Crystal record: LiGdS2O8 (P-4n2)

The starting structure is Materials Project mp-1211108.

Method
VASP relaxed the atoms and the lattice in PBE+U, with PBE PAW potentials (Li_sv, O, S, Gd), a 520 eV cutoff, Gaussian smearing of 0.05 eV, U = 6 eV on Gd f and 3×3×4 k-points along the computed cell's own vectors. The spins are collinear and spin–orbit coupling is left out, so no moment has an orbital part. An atom's moment is the part within a sphere round it, so the atoms' moments needn't add up to the cell's. In a test, a search of spin orders like the one below ended with antiparallel spins for three in four known antiferromagnets, and with parallel ones for seven in eight ferromagnets.

Computing times, on virtual CPUs of a shared server
Method | k-points | Work | Runs | Total CPU time
PBE+U (VASP) | 3×3×4 | 1 cell of 24 atoms, relaxed | 4 | 1.9 h
A total includes any relaxation, mostly from another method's geometry, and further runs for band edges, spin states, other properties or references, whose cells and meshes can differ.

A machine-learned potential finds that the relaxed structure, once disturbed, distorts and gains about 67 meV per atom or more. The PBE+U formation energy is against the pure elements, each relaxed by the same method. It includes the fitted corrections of Wang et al. (2021) that the Materials Project uses: −0.687 eV for each O. In a test on known compounds, such values lay typically 0.05 eV per atom from measured enthalpies, and over 0.18 in one case of ten. It doesn't show whether the crystal is stable against other compounds.

Results
Net spin moment of the 24-atom cell: PBE+U gives 14.00 μB
Formation energy: PBE+U gives −2.401 eV/atom
Volume: PBE+U gives 14.79 Å³ per atom

In PBE+U the state given has parallel spins, and a gap at the computed k-points. Its spins started with sizes of 7 μB on Gd. The crystal was first relaxed from a start with parallel spins, and one other pattern of signs was then tried at that geometry. The first state is the one given. The other had antiparallel spins that cancel, and lay within 1 meV per atom of Gd of it, above or below. So small a difference leaves the true order open. The relaxation kept the symmetry of the atoms and their starting spins. Any distortions of under 0.02 Å were then averaged out.

Structure
The crystal is tetragonal, P-4n2 (No. 118), with a = 7.634 Å, c = 6.092 Å. These and the sites are of the conventional cell, and the computed one has 24 atoms.

Element | Site | Position | Spin moment in PBE+U (μB)
Li | 2d | 1/2, 0, 1/4 | 0.00
O | 8i | 0.5950, 0.1760, 0.0681 | 0.00
O | 8i | 0.0951, 0.7975, 0.1733 | 0.00
S | 4g | 0.7220, 0.2220, 1/4 | 0.00
Gd | 2c | 0, 1/2, 1/4 | 6.84